Relaxed structures: HfZr2CN2

Films of HfZr2CN2 with (001) faces were cut to different thicknesses. Each has the bulk's composition, and bare surfaces. Indices refer to the conventional cell of the ordered crystal (Immm). The in-plane lattice was held at the bulk's, and all atoms relaxed.

The (001) surface of HfZr2CN2 (Immm), 4.9 Å film, relaxed in PBE (VASP):
6
Lattice="4.6109 0 0 0 3.2618 0 0 0 16.2218" pbc="T T F"
N 0 0 6.575
Zr 2.305 0 6.592
Hf 0 1.631 8.111
C 2.305 1.631 8.111
N 0 0 9.647
Zr 2.305 0 9.63

The (001) surface of HfZr2CN2 (Immm), 9.8 Å film, relaxed in PBE (VASP):
12
Lattice="4.6109 0 0 0 3.2618 0 0 0 21.1275" pbc="T T F"
N 0 0 6.627
Zr 2.305 0 6.57
Hf 0 1.631 8.037
C 2.305 1.631 8.066
N 0 0 9.719
Zr 2.305 0 9.729
Zr 0 1.631 11.399
N 2.305 1.631 11.409
C 0 0 13.062
Hf 2.305 0 13.09
N 2.305 1.631 14.501
Zr 0 1.631 14.557

The (001) surface of HfZr2CN2 (Immm), 14.7 Å film, relaxed in PBE (VASP):
18
Lattice="4.6109 0 0 0 3.2618 0 0 0 26.0331" pbc="T T F"
N 0 0 6.619
Zr 2.305 0 6.589
Hf 0 1.631 8.035
C 2.305 1.631 8.067
N 0 0 9.72
Zr 2.305 0 9.73
Zr 0 1.631 11.395
N 2.305 1.631 11.436
C 0 0 13.017
Hf 2.305 0 13.017
Zr 0 1.631 14.639
N 2.305 1.631 14.597
N 0 0 16.313
Zr 2.305 0 16.303
Hf 0 1.631 17.998
C 2.305 1.631 17.966
N 0 0 19.414
Zr 2.305 0 19.444

The (001) surface of HfZr2CN2 (Immm), 19.6 Å film, relaxed in PBE (VASP):
24
Lattice="4.6109 0 0 0 3.2618 0 0 0 30.9387" pbc="T T F"
N 0 0 6.619
Zr 2.305 0 6.591
Hf 0 1.631 8.035
C 2.305 1.631 8.067
N 0 0 9.724
Zr 2.305 0 9.729
Zr 0 1.631 11.396
N 2.305 1.631 11.434
C 0 0 13.014
Hf 2.305 0 13.015
Zr 0 1.631 14.634
N 2.305 1.631 14.594
N 0 0 16.345
Zr 2.305 0 16.305
Hf 0 1.631 17.923
C 2.305 1.631 17.925
N 0 0 19.504
Zr 2.305 0 19.542
Zr 0 1.631 21.21
N 2.305 1.631 21.215
C 0 0 22.872
Hf 2.305 0 22.904
Zr 0 1.631 24.348
N 2.305 1.631 24.32
